Relaxed structures: FeP

In strained FeP, one P atom in 16 was replaced by Se or Te. All runs used one cell of 32 atoms, in which the atoms and the lattice normal to the strained plane relaxed.

FeP (Pnma), under +4.5% of biaxial strain in the (001) plane, spin-polarized, relaxed in PBEsol:
{"group": "Pnma", "cell": {"a": 5.328, "b": 3.14, "c": 5.545}, "sites": [["Fe", "4c", 0.0005, 0.25, 0.7005], ["P", "4c", 0.1918, 0.25, 0.0711]]}

Se substituting for P in FeP (Pnma), under +4.5% of biaxial strain in the (001) plane, 1 in 16, spin-polarized, relaxed in PBEsol:
32
Lattice="-5.3237 0 -5.5669 5.3332 0 -5.5758 -5.3284 -6.2802 0.0045" pbc="T T T"
P -1.603 -2.283 -10.733
Fe -0.003 -0.584 -10.05
Fe -2.659 -3.841 -9.467
P -4.294 -5.397 -8.735
P -1.069 -3.889 -7.938
P -1.069 -0.677 -7.938
Fe -7.984 -5.409 -7.231
Fe -2.656 -5.437 -7.236
Fe -2.671 -2.283 -7.227
Fe -5.315 -5.448 -6.691
Fe -5.32 -2.283 -6.67
Fe -0.017 -2.283 -6.685
P -3.691 -3.872 -5.976
P 1.652 -3.848 -5.957
P -3.691 -0.694 -5.976
P 1.652 -0.718 -5.957
P -6.968 -5.418 -5.179
P -1.639 -5.428 -5.183
P -1.637 -2.283 -5.166
Fe -5.336 -3.982 -4.474
Fe 0.009 -3.865 -4.451
Fe 0.009 -0.701 -4.451
Fe -2.634 -3.894 -3.918
Fe -2.634 -0.671 -3.918
Fe 2.664 -0.725 -3.9
P -4.299 -5.448 -3.163
Se -4.31 -2.283 -3.233
P 1.022 -2.283 -3.185
P -1.003 -3.858 -2.385
P -1.003 -0.708 -2.385
Fe -2.63 -2.283 -1.639
Fe -5.32 -5.398 -1.12

Te substituting for P in FeP (Pnma), under +4.5% of biaxial strain in the (001) plane, 1 in 16, spin-polarized, relaxed in PBEsol:
32
Lattice="-5.3254 0 -5.614 5.3315 0 -5.6196 -5.3284 -6.2802 0.0028" pbc="T T T"
P -1.569 -2.283 -10.8
Fe -0.026 -0.479 -10.181
Fe -2.66 -3.851 -9.535
P -4.292 -5.388 -8.799
P -6.313 -3.861 -8.018
P -1.094 -3.89 -7.992
P -1.094 -0.675 -7.992
Fe -2.656 -5.457 -7.292
Fe -7.984 -5.389 -7.289
Fe -2.694 -2.283 -7.265
Fe -5.313 -5.477 -6.766
Fe -5.32 -2.283 -6.729
Fe -0.054 -2.283 -6.691
P -3.704 -3.895 -6.035
P 1.649 -3.838 -5.993
P -3.704 -0.67 -6.035
P 1.649 -0.728 -5.993
P -6.978 -5.418 -5.263
P -1.65 -5.428 -5.265
P -1.663 -2.283 -5.168
Fe -5.357 -4.087 -4.562
Fe 0.015 -3.879 -4.476
Fe 0.015 -0.686 -4.476
Fe -2.605 -3.979 -3.961
Fe -2.605 -0.587 -3.961
Fe 2.666 -0.714 -3.921
Te -4.321 -2.283 -3.308
P -4.295 -5.458 -3.182
P 1.027 -2.283 -3.213
P -0.987 -0.705 -2.404
Fe -2.596 -2.283 -1.599
Fe -5.316 -5.369 -1.15
